Trigonal SnB2TiO6 from first principles

The starting structure is a calculated one, made by putting other elements into a structure from the Materials Project or the Crystallography Open Database and relaxing it with the learned potential PET-OMat.

Method
Structure relaxed by r2SCAN in our DFT code. Also run on that structure: the hybrid HSE06 (our DFT code). Relaxed separately: PBEsol (our DFT code).

Computing times, on virtual CPUs of a shared AMD EPYC server
Method | k-points | One run
r2SCAN (our DFT code) | 6×6×6 | 23 s on 1 CPU
PBEsol (our DFT code) | 6×6×6 | 17 s on 1 CPU
r2SCAN+rVV10 (our DFT code) | 6×6×6 | 14 s on 1 CPU
HLE17 (VASP) | 6×6×6 | not given
HSE06 (our DFT code) | 4×4×4 | 39 s on 1 CPU
HISS (our DFT code) | 4×4×4 | 46 s on 1 CPU
One run is the wall time to compute the 10-atom cell from scratch, at fixed geometry with those k-points, plus any analysis of its bands, orbitals and charges, which differs between methods.

Structure
The crystal is trigonal (R-3). Its primitive cell in extended XYZ format, in Å:
10
Lattice="-4.7018 2.9301 2.4488 -1.6142 5.8381 0 -4.7018 2.9301 -2.4488" pbc="T T T"
B -8.109 8.61 0
B -2.908 3.088 0
O -3.081 2.879 -1.347
O -7.937 8.819 1.347
O -1.938 3.956 0.441
O -9.08 7.743 -0.441
O -3.637 2.356 0.906
O -7.381 9.342 -0.906
Ti 0 0 0
Sn -5.509 5.849 0

Ti has 6 O at 1.96 Å; Sn has 6 O at 2.53 Å; B has 3 O at 1.37 Å.

Properties
Band gap (eV): r2SCAN gives 2.18, HSE06 gives 3.17, PBEsol gives 1.90
Formation energy (eV/atom): r2SCAN gives −2.501, PBEsol gives −2.391
Volume per atom (Å³): r2SCAN gives 11.13, PBEsol gives 11.03
Bulk modulus (GPa): PBEsol gives 119
Harmonic-mean hole mass (m_e): r2SCAN gives 1.10, PBEsol gives 1.04
Long-wavelength refractive index: r2SCAN gives 2.31, PBEsol gives 2.43

In r2SCAN the gap is indirect; the valence edge is mainly O p and Sn s; the conduction edge is mainly Ti d.

Stability
At 0 K, r2SCAN finds it unstable, with imaginary vibration at the zone centre (down to 82i cm⁻¹).